Relaxed structures: GeBiSbS4

In GeBiSbS4, every Bi atom was replaced by Sc, Ga, Y or In. Each began in the structure of GeBiSbS4, and the atoms and the lattice relaxed within its symmetry.

GeScSbS4 (I-4m2), unstable to distortion according to a learned potential, relaxed in PBEsol (VASP):
{"group": "I-4m2", "cell": {"a": 5.312, "c": 10.565}, "sites": [["Ge", "2a", 0, 0, 0], ["S", "4e", 0, 0, 0.246], ["S", "4f", 0, 0.5, 0.5083], ["Sb", "2b", 0, 0, 0.5], ["Sc", "2d", 0, 0.5, 0.75]]}

GeGaSbS4 (I-4m2), unstable to distortion according to a learned potential, relaxed in PBEsol (VASP):
{"group": "I-4m2", "cell": {"a": 5.307, "c": 10.282}, "sites": [["Ga", "2d", 0, 0.5, 0.75], ["Ge", "2a", 0, 0, 0], ["S", "4e", 0, 0, 0.244], ["S", "4f", 0, 0.5, 0.5185], ["Sb", "2b", 0, 0, 0.5]]}

GeYSbS4 (I-4m2), unstable to distortion according to a learned potential, relaxed in PBEsol (VASP):
{"group": "I-4m2", "cell": {"a": 5.423, "c": 10.721}, "sites": [["Ge", "2a", 0, 0, 0], ["S", "4e", 0, 0, 0.2471], ["S", "4f", 0, 0.5, 0.0023], ["Sb", "2b", 0, 0, 0.5], ["Y", "2d", 0, 0.5, 0.75]]}

GeInSbS4 (I-4m2), unstable to distortion according to a learned potential, relaxed in PBEsol (VASP):
{"group": "I-4m2", "cell": {"a": 5.395, "c": 10.459}, "sites": [["Ge", "2a", 0, 0, 0], ["In", "2d", 0, 0.5, 0.75], ["S", "4e", 0, 0, 0.2454], ["S", "4f", 0, 0.5, 0.505], ["Sb", "2b", 0, 0, 0.5]]}

GeInSbS4 (I-4m2), held on the lattice of GeBiSbS4, relaxed in PBEsol (VASP):
{"group": "I-4m2", "cell": {"a": 5.484, "c": 10.758}, "sites": [["Ge", "2a", 0, 0, 0], ["In", "2d", 0, 0.5, 0.75], ["S", "4e", 0, 0, 0.2476], ["S", "4f", 0, 0.5, 0.5111], ["Sb", "2b", 0, 0, 0.5]]}
